Relaxed structures: Bi2Sb4Te9

In a sheet of Bi2Sb4Te9, a fraction x of the Te atoms was replaced by Se. Every composition used one cell of 15 atoms with 9 of these sites, and the atoms and the in-plane lattice relaxed.

A sheet of Bi2Sb4Te6Se3, relaxed in r2SCAN:
15
Lattice="-2.1234 -11.0638 0 4.2469 0 0 0 0 20.2645" pbc="T T F"
Te 2.123 -1.281 6.349
Te 2.123 -8.684 6.487
Se 0 -4.8 6.637
Sb 0 -2.488 8.045
Sb 2.123 -6.063 8.09
Sb 0 -9.931 8.177
Te 0 -7.35 9.967
Se 2.123 -11.047 10.104
Te 2.123 -3.692 10.103
Sb 2.123 -1.134 11.982
Bi 2.123 -8.641 12.076
Bi 0 -4.967 12.151
Se 2.123 -6.24 13.626
Te 0 -2.318 13.72
Te 0 -9.875 13.846

A sheet of Bi2Sb4Te6Se3, relaxed in PBEsol:
15
Lattice="-2.0962 -10.9225 0 4.1924 0 0 0 0 20.2645" pbc="T T F"
Te 2.096 -1.252 6.384
Te 2.096 -8.578 6.505
Se 0 -4.738 6.649
Sb 2.096 -5.989 8.079
Sb 0 -2.43 8.108
Sb 0 -9.805 8.211
Te 0 -7.252 9.976
Te 2.096 -3.647 10.106
Se 0 -0.009 10.069
Sb 2.096 -1.119 11.936
Bi 2.096 -8.53 12.049
Bi 0 -4.905 12.141
Se 2.096 -6.177 13.626
Te 0 -2.264 13.691
Te 0 -9.762 13.829

A sheet of Bi2Sb4Te5Se4, relaxed in r2SCAN:
15
Lattice="-2.1106 -10.9793 0 4.2211 0 0 0 0 20.2182" pbc="T T F"
Te 0 -4.933 6.301
Te 2.111 -1.311 6.448
Se 2.111 -8.476 6.613
Sb 2.111 -6.141 7.992
Sb 0 -9.747 8.092
Sb 0 -2.541 8.163
Se 2.111 -3.667 10.043
Te 0 0 10.012
Te 0 -7.339 10.07
Bi 0 -4.798 11.955
Bi 2.111 -8.522 12.122
Sb 2.111 -1.154 12.191
Se 2.111 -6.02 13.508
Se 0 -9.866 13.629
Te 0 -2.338 13.877

A sheet of Bi2Sb4Te5Se4, relaxed in PBEsol:
15
Lattice="-2.0837 -10.848 0 4.1674 0 0 0 0 20.2182" pbc="T T F"
Te 0 -4.855 6.341
Te 2.084 -1.297 6.455
Se 2.084 -8.352 6.633
Sb 0 -9.611 8.078
Sb 2.084 -6.026 8.076
Sb 0 -2.503 8.185
Te 2.084 -10.839 10.017
Se 2.084 -3.611 10.043
Te 0 -7.255 10.064
Bi 0 -4.752 11.971
Bi 2.084 -8.448 12.124
Sb 2.084 -1.188 12.078
Se 2.084 -5.945 13.526
Se 0 -9.792 13.596
Te 0 -2.311 13.829

A sheet of Bi2Sb4TeSe8, relaxed in r2SCAN:
15
Lattice="-2.052 -10.6735 0 4.1041 0 0 0 0 19.9867" pbc="T T F"
Se 2.052 -8.25 6.426
Se 0 -4.842 6.491
Se 2.052 -1.189 6.493
Sb 0 -9.486 7.906
Sb 2.052 -5.951 8.003
Sb 0 -2.431 8
Se 2.052 -3.549 9.847
Te 0 -0.028 9.924
Se 0 -7.125 9.968
Bi 0 -4.694 11.844
Bi 2.052 -8.256 11.891
Sb 2.052 -1.181 12.055
Se 2.052 -5.833 13.448
Se 0 -9.569 13.472
Se 0 -2.329 13.532

A sheet of Bi2Sb4TeSe8, relaxed in PBEsol:
15
Lattice="-2.0294 -10.5616 0 4.0589 0 0 0 0 19.9867" pbc="T T F"
Se 2.029 -8.132 6.457
Se 0 -4.783 6.506
Se 2.029 -1.186 6.502
Sb 0 -9.358 7.942
Sb 0 -2.41 7.992
Sb 2.029 -5.875 8.057
Se 0 -7.064 9.93
Se 2.029 -3.489 9.881
Te 0 -0.025 9.922
Bi 0 -4.655 11.828
Bi 2.029 -8.178 11.901
Sb 2.029 -1.199 11.977
Se 0 -9.477 13.455
Se 2.029 -5.778 13.458
Se 0 -2.323 13.492

A sheet of Bi2Sb4Se9, relaxed in r2SCAN:
15
Lattice="-2.0377 -10.6077 0 4.0754 0 0 0 0 19.8942" pbc="T T F"
Se 2.038 -8.256 6.481
Se 0 -4.711 6.473
Se 2.038 -1.18 6.479
Sb 0 -9.443 7.995
Sb 2.038 -5.879 7.985
Sb 0 -2.358 7.998
Se 2.038 -3.547 9.847
Se 0 -7.068 9.883
Se 0 -0.006 9.875
Bi 2.038 -8.27 11.798
Bi 0 -4.698 11.82
Sb 2.038 -1.152 11.831
Se 0 -9.531 13.379
Se 2.038 -5.896 13.407
Se 0 -2.259 13.362

A sheet of Bi2Sb4Se9, relaxed in PBEsol:
15
Lattice="-2.016 -10.4934 0 4.032 0 0 0 0 19.8942" pbc="T T F"
Se 2.016 -8.16 6.501
Se 0 -4.663 6.482
Se 2.016 -1.167 6.486
Sb 0 -9.337 8.027
Sb 2.016 -5.821 8.014
Sb 0 -2.337 8.008
Se 0 -6.994 9.869
Se 2.016 -3.493 9.858
Se 0 -0.011 9.874
Bi 2.016 -8.18 11.797
Bi 0 -4.647 11.805
Sb 2.016 -1.149 11.775
Se 0 -2.232 13.336
Se 0 -9.431 13.371
Se 2.016 -5.832 13.41
